Relaxed structures: InAlNSb

One point defect at a time was put into InAlNSb: Al vacancy; Sb-on-Al antisite. The perfect cell has 36 atoms. Its lattice was held, and the atoms relaxed.

A neutral Al vacancy in InAlNSb (P3m1), 36-atom cell, relaxed in PBEsol (VASP):
{"group": "R3m", "cell": {"a": 11.63, "c": 19.7}, "sites": [["Al", "3a", 0, 0, 0.1369], ["Al", "3a", 0, 0, 0.8031], ["Al", "18c", 0.0074, 0.3381, 0.1363], ["In", "9b", 0.211, 0.1055, 0.5903], ["In", "9b", 0.2214, 0.4429, 0.5913], ["In", "9b", 0.2218, 0.4436, 0.9292], ["N", "3a", 0, 0, 0.2308], ["N", "3a", 0, 0, 0.5667], ["N", "3a", 0, 0, 0.8976], ["N", "18c", 0.0018, 0.3347, 0.2308], ["Sb", "9b", 0.1791, 0.0896, 0.4072], ["Sb", "9b", 0.2208, 0.4416, 0.4027], ["Sb", "9b", 0.2217, 0.4435, 0.7364]]}

A neutral Sb-on-Al antisite in InAlNSb (P3m1), 36-atom cell, relaxed in PBEsol (VASP):
{"group": "R3m", "cell": {"a": 11.63, "c": 19.7}, "sites": [["Al", "3a", 0, 0, 0.1398], ["Al", "3a", 0, 0, 0.8043], ["Al", "18c", 0.0012, 0.3255, 0.8055], ["In", "9b", 0.2206, 0.1103, 0.9276], ["In", "9b", 0.221, 0.442, 0.2572], ["In", "9b", 0.2218, 0.4435, 0.9246], ["N", "3a", 0, 0, 0.2348], ["N", "3a", 0, 0, 0.5614], ["N", "3a", 0, 0, 0.8989], ["N", "18c", 0.0001, 0.3312, 0.8995], ["Sb", "3a", 0, 0, 0.4544], ["Sb", "9b", 0.2068, 0.4136, 0.069], ["Sb", "9b", 0.22, 0.11, 0.0714], ["Sb", "9b", 0.22, 0.11, 0.7355]]}
